Relaxed structures: MnS

Hydrostatic pressure was applied to MnS. The atoms and the lattice relaxed at each pressure.

MnS (Fm-3m), spin-polarized, not the ground state, relaxed in PBE (VASP):
{"group": "Fm-3m", "cell": {"a": 5.089}, "sites": [["Mn", "4a", 0, 0, 0], ["S", "4b", 0, 0, 0.5]]}

MnS (Fm-3m), spin-polarized, not the ground state, relaxed in revPBE (Quantum ESPRESSO):
{"group": "Fm-3m", "cell": {"a": 5.206}, "sites": [["Mn", "4a", 0, 0, 0], ["S", "4b", 0, 0, 0.5]]}

MnS (Fm-3m), spin-polarized, not the ground state, relaxed in r2SCAN+rVV10 (VASP):
{"group": "Fm-3m", "cell": {"a": 5.199}, "sites": [["Mn", "4a", 0, 0, 0], ["S", "4b", 0, 0, 0.5]]}

MnS (Fm-3m), spin-polarized, not the ground state, relaxed in LDA (CP2K):
{"group": "Fm-3m", "cell": {"a": 4.896}, "sites": [["Mn", "4a", 0, 0, 0], ["S", "4b", 0, 0, 0.5]]}

MnS (Fm-3m), at 3 GPa, spin-polarized, not the ground state, relaxed in PBE (VASP):
{"group": "Fm-3m", "cell": {"a": 5.012}, "sites": [["Mn", "4a", 0, 0, 0], ["S", "4b", 0, 0, 0.5]]}

MnS (Fm-3m), at 3 GPa, spin-polarized, not the ground state, relaxed in revPBE (Quantum ESPRESSO):
{"group": "Fm-3m", "cell": {"a": 5.098}, "sites": [["Mn", "4a", 0, 0, 0], ["S", "4b", 0, 0, 0.5]]}

MnS (Fm-3m), at 3 GPa, spin-polarized, not the ground state, relaxed in r2SCAN+rVV10 (VASP):
{"group": "Fm-3m", "cell": {"a": 5.126}, "sites": [["Mn", "4a", 0, 0, 0], ["S", "4b", 0, 0, 0.5]]}

MnS (Fm-3m), at 3 GPa, spin-polarized, not the ground state, relaxed in LDA (CP2K):
{"group": "Fm-3m", "cell": {"a": 4.821}, "sites": [["Mn", "4a", 0, 0, 0], ["S", "4b", 0, 0, 0.5]]}

MnS (Fm-3m), at 6 GPa, spin-polarized, not the ground state, relaxed in PBE (VASP):
{"group": "Fm-3m", "cell": {"a": 4.954}, "sites": [["Mn", "4a", 0, 0, 0], ["S", "4b", 0, 0, 0.5]]}

MnS (Fm-3m), at 6 GPa, spin-polarized, not the ground state, relaxed in revPBE (Quantum ESPRESSO):
{"group": "Fm-3m", "cell": {"a": 5.016}, "sites": [["Mn", "4a", 0, 0, 0], ["S", "4b", 0, 0, 0.5]]}

MnS (Fm-3m), at 6 GPa, spin-polarized, not the ground state, relaxed in r2SCAN+rVV10 (VASP):
{"group": "Fm-3m", "cell": {"a": 5.066}, "sites": [["Mn", "4a", 0, 0, 0], ["S", "4b", 0, 0, 0.5]]}

MnS (Fm-3m), at 6 GPa, spin-polarized, not the ground state, relaxed in LDA (CP2K):
{"group": "Fm-3m", "cell": {"a": 4.766}, "sites": [["Mn", "4a", 0, 0, 0], ["S", "4b", 0, 0, 0.5]]}

MnS (Fm-3m), at 12 GPa, spin-polarized, not the ground state, relaxed in PBE (VASP):
{"group": "Fm-3m", "cell": {"a": 4.82}, "sites": [["Mn", "4a", 0, 0, 0], ["S", "4b", 0, 0, 0.5]]}

MnS (Fm-3m), at 12 GPa, spin-polarized, not the ground state, relaxed in revPBE (Quantum ESPRESSO):
{"group": "Fm-3m", "cell": {"a": 4.901}, "sites": [["Mn", "4a", 0, 0, 0], ["S", "4b", 0, 0, 0.5]]}

MnS (Fm-3m), at 12 GPa, spin-polarized, not the ground state, relaxed in r2SCAN+rVV10 (VASP):
{"group": "Fm-3m", "cell": {"a": 4.963}, "sites": [["Mn", "4a", 0, 0, 0], ["S", "4b", 0, 0, 0.5]]}

MnS (Fm-3m), at 12 GPa, spin-polarized, not the ground state, relaxed in LDA (CP2K):
{"group": "Fm-3m", "cell": {"a": 4.681}, "sites": [["Mn", "4a", 0, 0, 0], ["S", "4b", 0, 0, 0.5]]}
